Relaxed structures: ScYAl2O6

In ScYAl2O6 at 4.5 GPa, every Al atom was replaced by Ti or Ga. Each began in the structure of ScYAl2O6, and the atoms and the lattice relaxed at 4.5 GPa within its symmetry.

ScYTi2O6 (R32), at 4.5 GPa, spin-polarized, relaxed in PBEsol (Quantum ESPRESSO):
{"group": "R32", "cell": {"a": 5.42, "c": 12.652}, "sites": [["O", "9d", 0, 0.3786, 0], ["O", "9e", 0, 0.5991, 0.5], ["Sc", "3a", 0, 0, 0], ["Ti", "6c", 0, 0, 0.2488], ["Y", "3b", 0, 0, 0.5]]}

ScYGa2O6 (R32), at 4.5 GPa, relaxed in PBEsol (Quantum ESPRESSO):
{"group": "R32", "cell": {"a": 5.323, "c": 12.684}, "sites": [["Ga", "6c", 0, 0, 0.2496], ["O", "9d", 0, 0.3821, 0], ["O", "9e", 0, 0.5955, 0.5], ["Sc", "3a", 0, 0, 0], ["Y", "3b", 0, 0, 0.5]]}
